Relaxed structures: ZrO2

In ZrO2, every Zr atom was replaced by Ti, V, Sn or Hf. Each began in the structure of ZrO2, and the atoms and the lattice relaxed within its symmetry.

SnO2 (P21/c), held on the lattice of ZrO2, relaxed in PBE (VASP):
{"group": "P2_1/c", "cell": {"a": 5.192, "b": 5.245, "c": 5.38, "beta": 99.66}, "sites": [["O", "4e", 0.0678, 0.1922, 0.8704], ["O", "4e", 0.4463, 0.7488, 0.9471], ["Sn", "4e", 0.2676, 0.0315, 0.2032]]}
